Relaxed structures: RbAlS2

The amount of Zn in RbAlS2 was varied, by putting it in place of one Al atom (site 1 of 2) in cells of 32 and 16 atoms. In each cell the atoms and the lattice relaxed.

Zn substituting for Al (site 1 of 2) in RbAlS2 (C2), 12.5% Zn, spin-polarized, relaxed in r2SCAN:
32
Lattice="-0.8942 7.1857 5.7687 -0.8942 -7.1857 5.7687 12.4332 0 0.2319" pbc="T T T"
S 11.072 -1.611 1.525
Rb 2.047 -0.088 1.667
S 7.433 -0.317 1.795
Al -0.412 -2.9 2.887
Al 5.868 0.701 3.015
S 4.42 -0.568 4.194
Rb 3.393 3.62 4.178
S 10.545 -4.081 4.332
Rb 3.345 -3.752 4.285
Rb 9.686 -0.033 4.317
S 10.453 3.192 4.38
S 6.709 -5.175 4.48
S 0.524 -1.673 4.537
S 6.762 1.905 4.719
Al -0.894 -2.946 5.769
Al -0.894 4.315 5.769
Zn 5.322 -6.472 5.885
Al 5.322 0.611 5.885
S 3.883 1.905 7.051
S 10.12 -1.673 7.232
S 3.936 -5.175 7.289
S 0.1 -4.081 7.437
S 0.192 3.192 7.39
Rb 7.299 -3.752 7.484
Rb 0.958 -0.033 7.453
S 6.225 -0.568 7.576
Rb 7.251 3.62 7.591
Al 4.777 0.701 8.755
Al 11.057 -2.9 8.883
S 3.212 -0.317 9.974
Rb 8.598 -0.088 10.103
S -0.427 -1.611 10.245

Zn substituting for Al (site 1 of 2) in RbAlS2 (C2), 12.5% Zn, spin-polarized, relaxed in PBEsol:
32
Lattice="-0.9139 7.1512 5.7461 -0.9139 -7.1512 5.7461 12.2225 0 0.1559" pbc="T T T"
S 10.859 -1.588 1.448
Rb 2.009 -0.089 1.643
S 7.34 -0.308 1.74
Al -0.41 -2.893 2.877
Al 5.766 0.695 2.962
S 4.308 -0.585 4.124
Rb 3.363 3.62 4.116
S 10.329 -4.092 4.225
Rb 3.301 -3.734 4.244
Rb 9.535 -0.02 4.231
S 10.204 3.181 4.288
S 6.58 -5.132 4.428
S 0.52 -1.669 4.536
S 6.652 1.897 4.679
Al -0.914 -2.951 5.746
Al -0.914 4.299 5.746
Zn 5.197 -6.431 5.824
Al 5.197 0.596 5.824
S 3.743 1.897 6.969
S 9.875 -1.669 7.112
S 3.815 -5.132 7.22
S 0.065 -4.092 7.423
Rb 7.093 -3.734 7.404
Rb 0.86 -0.02 7.417
S 0.191 3.181 7.36
S 6.086 -0.585 7.524
Rb 7.032 3.62 7.532
Al 4.629 0.695 8.686
Al 10.805 -2.893 8.771
S 3.055 -0.308 9.909
Rb 8.385 -0.089 10.005
S -0.464 -1.588 10.2

Zn substituting for Al (site 1 of 2) in RbAlS2 (C2), 25% Zn, spin-polarized, relaxed in r2SCAN:
16
Lattice="0 -7.1366 0 5.3696 3.5683 5.9498 -7.0614 3.5683 5.6183" pbc="T T T"
Al 0 -2.902 0
S -1.388 -1.621 1.234
S 1.011 -4.051 1.645
Al -0.45 -2.859 2.892
S -1.97 -3.988 4.066
Rb -2.787 -0.107 4.138
Rb 3.312 -3.651 4.271
S 0.551 -1.563 4.416
Zn -0.846 -2.898 5.784
S -2.243 -1.563 7.153
Rb -5.003 3.485 7.297
Rb 1.095 -0.107 7.43
S 0.278 3.149 7.502
Al -1.242 4.278 8.676
S -2.702 3.085 9.924
S -0.304 5.516 10.334

Zn substituting for Al (site 1 of 2) in RbAlS2 (C2), 25% Zn, spin-polarized, relaxed in PBEsol:
16
Lattice="0 -7.122 0 5.2136 3.561 5.8974 -6.9238 3.561 5.6299" pbc="T T T"
Al 0 -2.898 0
S -1.389 -1.608 1.231
S 1.024 -4.043 1.643
Al -0.451 -2.858 2.886
S -1.964 -4.001 4.058
Rb -2.711 -0.1 4.127
Rb 3.256 -3.635 4.229
S 0.537 -1.554 4.419
Zn -0.855 -2.901 5.764
S -2.248 -1.554 7.108
Rb -4.967 3.487 7.299
Rb 1.001 -0.1 7.401
S 0.253 3.121 7.47
Al -1.259 4.264 8.641
S -2.735 3.079 9.884
S -0.322 5.514 10.297
